Relaxed structures: Ni3Cu3S8

One point defect at a time was put into Ni3Cu3S8: Ni vacancy; Cu-on-Ni antisite; Ni interstitial. The perfect cell has 28 atoms. Its lattice was held, and the atoms relaxed.

Ni3Cu3S8 (R-3m), relaxed in r2SCAN:
{"group": "R-3m", "cell": {"a": 6.776, "c": 16.586}, "sites": [["Cu", "3a", 0, 0, 0], ["Cu", "6c", 0, 0, 0.3768], ["Ni", "9d", 0, 0.5, 0.5], ["S", "6c", 0, 0, 0.2394], ["S", "18h", 0.0246, 0.5123, 0.7566]]}

Ni3Cu3S8 (R-3m), relaxed in PBEsol:
{"group": "R-3m", "cell": {"a": 6.713, "c": 16.412}, "sites": [["Cu", "3a", 0, 0, 0], ["Cu", "6c", 0, 0, 0.3763], ["Ni", "9d", 0, 0.5, 0.5], ["S", "6c", 0, 0, 0.2389], ["S", "18h", 0.0252, 0.5126, 0.7567]]}

Ni3Cu3S8 (R-3m), relaxed in r2SCAN+rVV10:
{"group": "R-3m", "cell": {"a": 6.75, "c": 16.516}, "sites": [["Cu", "3a", 0, 0, 0], ["Cu", "6c", 0, 0, 0.3766], ["Ni", "9d", 0, 0.5, 0.5], ["S", "6c", 0, 0, 0.2395], ["S", "18h", 0.0241, 0.512, 0.7564]]}

A neutral Ni vacancy in Ni3Cu3S8 (R-3m), 28-atom cell, relaxed in r2SCAN:
{"group": "C2/m", "cell": {"a": 11.736, "b": 6.776, "c": 11.729, "beta": 109.48}, "sites": [["Cu", "4i", 0.0666, 0, 0.6844], ["Cu", "4i", 0.0702, 0.5, 0.1874], ["Cu", "4i", 0.2422, 0, 0.2438], ["Ni", "2d", 0, 0.5, 0.5], ["Ni", "4e", 0.25, 0.25, 0], ["Ni", "4f", 0.25, 0.25, 0.5], ["S", "4i", 0.1294, 0.5, 0.3923], ["S", "4i", 0.1369, 0, 0.3855], ["S", "4i", 0.1383, 0, 0.8859], ["S", "4i", 0.1411, 0.5, 0.8854], ["S", "8j", 0.1225, 0.232, 0.1097], ["S", "8j", 0.1307, 0.2728, 0.6176]]}

A neutral Ni vacancy in Ni3Cu3S8 (R-3m), 28-atom cell, relaxed in PBEsol:
{"group": "C2/m", "cell": {"a": 11.627, "b": 6.713, "c": 11.607, "beta": 109.51}, "sites": [["Cu", "4i", 0.0667, 0.5, 0.1827], ["Cu", "4i", 0.0671, 0, 0.6865], ["Cu", "4i", 0.2378, 0.5, 0.7418], ["Ni", "2a", 0, 0, 0], ["Ni", "4e", 0.25, 0.25, 0], ["Ni", "4f", 0.25, 0.25, 0.5], ["S", "4i", 0.1295, 0, 0.8921], ["S", "4i", 0.137, 0.5, 0.8849], ["S", "4i", 0.1389, 0.5, 0.3853], ["S", "4i", 0.1443, 0, 0.3836], ["S", "8j", 0.1141, 0.2693, 0.6022], ["S", "8j", 0.1318, 0.226, 0.118]]}

A neutral Ni vacancy in Ni3Cu3S8 (R-3m), 28-atom cell, relaxed in r2SCAN+rVV10:
{"group": "C2/m", "cell": {"a": 11.692, "b": 6.75, "c": 11.68, "beta": 109.49}, "sites": [["Cu", "4i", 0.0666, 0.5, 0.1844], ["Cu", "4i", 0.07, 0, 0.6876], ["Cu", "4i", 0.2416, 0.5, 0.7435], ["Ni", "2a", 0, 0, 0], ["Ni", "4e", 0.25, 0.25, 0], ["Ni", "4f", 0.25, 0.25, 0.5], ["S", "4i", 0.1293, 0, 0.8919], ["S", "4i", 0.1366, 0.5, 0.8852], ["S", "4i", 0.1374, 0.5, 0.386], ["S", "4i", 0.141, 0, 0.3848], ["S", "8j", 0.1208, 0.2685, 0.6088], ["S", "8j", 0.1309, 0.2275, 0.118]]}

A neutral Cu-on-Ni antisite in Ni3Cu3S8 (R-3m), 28-atom cell, relaxed in r2SCAN:
{"group": "C2/m", "cell": {"a": 11.736, "b": 6.776, "c": 11.729, "beta": 109.48}, "sites": [["Cu", "2a", 0, 0, 0], ["Cu", "4i", 0.0624, 0, 0.6826], ["Cu", "4i", 0.0637, 0.5, 0.1869], ["Cu", "4i", 0.249, 0.5, 0.7498], ["Ni", "2d", 0, 0.5, 0.5], ["Ni", "4e", 0.25, 0.25, 0], ["Ni", "4f", 0.25, 0.25, 0.5], ["S", "4i", 0.13, 0.5, 0.3919], ["S", "4i", 0.137, 0, 0.8864], ["S", "4i", 0.1392, 0.5, 0.8854], ["S", "4i", 0.1399, 0, 0.3857], ["S", "8j", 0.128, 0.2699, 0.615], ["S", "8j", 0.1316, 0.2352, 0.1177]]}

A neutral Cu-on-Ni antisite in Ni3Cu3S8 (R-3m), 28-atom cell, relaxed in PBEsol:
{"group": "C2/m", "cell": {"a": 11.627, "b": 6.713, "c": 11.607, "beta": 109.51}, "sites": [["Cu", "2d", 0, 0.5, 0.5], ["Cu", "4i", 0.0621, 0.5, 0.183], ["Cu", "4i", 0.0636, 0, 0.6879], ["Cu", "4i", 0.249, 0, 0.2497], ["Ni", "2a", 0, 0, 0], ["Ni", "4e", 0.25, 0.25, 0], ["Ni", "4f", 0.25, 0.25, 0.5], ["S", "4i", 0.1302, 0, 0.8927], ["S", "4i", 0.1365, 0.5, 0.3872], ["S", "4i", 0.1396, 0, 0.3853], ["S", "4i", 0.1405, 0.5, 0.8857], ["S", "8j", 0.128, 0.2299, 0.1148], ["S", "8j", 0.1319, 0.2646, 0.6178]]}

A neutral Cu-on-Ni antisite in Ni3Cu3S8 (R-3m), 28-atom cell, relaxed in r2SCAN+rVV10:
{"group": "C2/m", "cell": {"a": 11.692, "b": 6.75, "c": 11.68, "beta": 109.49}, "sites": [["Cu", "2d", 0, 0.5, 0.5], ["Cu", "4i", 0.0624, 0.5, 0.1826], ["Cu", "4i", 0.0638, 0, 0.6872], ["Cu", "4i", 0.249, 0, 0.2498], ["Ni", "2a", 0, 0, 0], ["Ni", "4e", 0.25, 0.25, 0], ["Ni", "4f", 0.25, 0.25, 0.5], ["S", "4i", 0.1299, 0, 0.8916], ["S", "4i", 0.1366, 0.5, 0.3862], ["S", "4i", 0.1389, 0, 0.3851], ["S", "4i", 0.1396, 0.5, 0.8854], ["S", "8j", 0.128, 0.2304, 0.1152], ["S", "8j", 0.1314, 0.2645, 0.6179]]}

A neutral Ni interstitial in Ni3Cu3S8 (R-3m), 28-atom cell, relaxed in r2SCAN:
29
Lattice="-6.7757 0 0 3.3879 -5.8679 0 3.3879 -1.956 11.0575" pbc="T T T"
Cu -3.387 -1.955 0.706
S -3.344 -4.068 1.391
S -5.195 -0.862 1.391
S -1.575 -0.909 1.437
S 0.048 -3.884 1.487
Ni -1.648 -4.863 2.673
Ni 1.748 -4.86 2.679
Ni 0.053 -1.924 2.679
S 1.791 -2.878 3.826
S 3.418 -5.851 3.899
S 0.07 -5.622 3.936
S -1.446 -2.996 3.936
Cu -3.164 -1.827 4.611
Cu -0.241 -4.051 5.543
Ni 1.858 -2.839 5.965
Cu 3.296 -5.921 6.153
S -3.242 -1.872 6.882
S -1.711 -4.9 7.043
S 1.527 -4.814 6.974
S -0.017 -2.138 6.974
Ni -0.094 -5.907 8.246
Ni -1.775 -2.996 8.246
Ni 1.516 -3.037 8.4
S 5.131 -6.996 9.53
S 1.525 -6.943 9.459
S -0.165 -4.007 9.519
S 3.282 -3.794 9.53
Cu 3.333 -5.899 10.272
Cu 3.36 -1.972 10.981

A neutral Ni interstitial in Ni3Cu3S8 (R-3m), 28-atom cell, relaxed in PBEsol:
29
Lattice="-6.7131 0 0 3.3565 -5.8137 0 3.3565 -1.9379 10.9411" pbc="T T T"
Cu -3.352 -1.935 0.693
S -3.311 -4.031 1.378
S -5.146 -0.851 1.378
S -1.554 -0.897 1.424
S 0.046 -3.849 1.475
Ni -1.634 -4.819 2.645
Ni 1.732 -4.812 2.648
Ni 0.055 -1.908 2.648
S 3.386 -5.797 3.846
S 1.777 -2.85 3.766
S 0.071 -5.561 3.894
S -1.424 -2.972 3.894
Cu -3.132 -1.808 4.565
Cu -0.24 -4.014 5.496
Ni 1.84 -2.814 5.899
Cu 3.256 -5.872 6.074
S -3.204 -1.85 6.819
S 1.508 -4.779 6.908
S -0.028 -2.118 6.908
S -1.704 -4.86 6.974
Ni -0.096 -5.854 8.161
Ni -1.761 -2.97 8.161
Ni 1.501 -3.009 8.314
S 1.511 -6.879 9.362
S 5.088 -6.932 9.428
S -0.167 -3.972 9.413
S 3.254 -3.755 9.428
Cu 3.305 -5.844 10.172
Cu 3.332 -1.952 10.867

A neutral Ni interstitial in Ni3Cu3S8 (R-3m), 28-atom cell, relaxed in r2SCAN+rVV10:
29
Lattice="-6.7504 0 0 3.3752 -5.846 0 3.3752 -1.9487 11.0108" pbc="T T T"
Cu -3.372 -1.947 0.701
S -3.33 -4.05 1.381
S -5.172 -0.859 1.381
S -1.57 -0.906 1.429
S 0.048 -3.87 1.477
Ni -1.641 -4.845 2.662
Ni 1.743 -4.841 2.666
Ni 0.054 -1.916 2.666
S 1.79 -2.864 3.802
S 3.407 -5.828 3.885
S 0.072 -5.601 3.923
S -1.44 -2.983 3.923
Cu -3.149 -1.818 4.597
Cu -0.241 -4.036 5.522
Ni 1.851 -2.829 5.936
Cu 3.277 -5.903 6.124
S 1.52 -4.801 6.944
S -0.022 -2.13 6.944
S -3.23 -1.865 6.857
S -1.712 -4.886 7.012
Ni -0.095 -5.885 8.213
Ni -1.769 -2.986 8.213
Ni 1.511 -3.025 8.364
S 1.523 -6.916 9.423
S 5.11 -6.968 9.492
S -0.166 -3.993 9.482
S 3.271 -3.783 9.492
Cu 3.321 -5.877 10.232
Cu 3.348 -1.964 10.934
